Computed properties of FeGe2Te2Se (P1)

This crystal was built from SnGe2Te3 (Cm; itself made from GeTe by substitution) by replacing 33.3% of the Te by Se in an ordered pattern, then replacing Sn by Fe.

How was it computed?
Structure relaxed by PBEsol in a DFT program. Relaxed separately: the machine-learned potential PET-OMat-S.

Computing times, on virtual CPUs of a shared Intel Xeon (Granite Rapids) server
Method | k-points | One run
PBEsol | 5×5×4 | 2.2 min on 12 CPUs
PET-OMat-S | n/a | under 1 s on 1 CPU
One run is the wall time to compute the 12-atom cell from scratch, at fixed geometry with those k-points, plus any analysis of its bands, orbitals and charges, which differs between methods.

Bulk FeGe2Te2Se was computed with parallel spins. At its relaxed geometry under PBEsol, the lower of two antiparallel starts ends about 50 meV per magnetic atom lower, so the moment, gap and stability given are not the ground state's.

Where are the atoms?
data_FeGe2Te2Se
_symmetry_space_group_name_H-M 'P1'
_symmetry_Int_Tables_number 1
_cell_length_a 6.869
_cell_length_b 6.895
_cell_length_c 7.017
_cell_angle_alpha 67.8
_cell_angle_beta 80.25
_cell_angle_gamma 60.92
loop_
_atom_site_label
_atom_site_fract_x
_atom_site_fract_y
_atom_site_fract_z
Ge1 0.3384 0.0147 0.9745
Ge2 0.328 0.4946 0.5052
Ge3 0.668 0.3717 0.9893
Ge4 0.6691 0.8218 0.5062
Fe1 0.9857 0.6668 0.0398
Fe2 0.9895 0.2147 0.454
Te1 0.3265 0.2596 0.2214
Te2 0.2834 0.7692 0.7355
Se1 0.6841 0.5795 0.2194
Te3 0.7135 0.0548 0.7328
Te4 0.0005 0.9237 0.2344
Se2 0.0132 0.3918 0.6984

What does the calculation predict?
Property | PBEsol | PET-OMat-S
Formation energy (eV/atom) | 0.041 | 0.023
Spin moment per atom (μB) | 0.56 | n/a
Volume per atom (Å³) | 22.41 | 25.11
Bulk modulus (GPa) | n/a | 30

It has no band gap in PBEsol, and the states at the Fermi level are mainly Fe d.

What is known of its stability?
At 0 K, PET-OMat-S finds no imaginary vibration at the zone centre. In PBEsol it is unstable against its elements.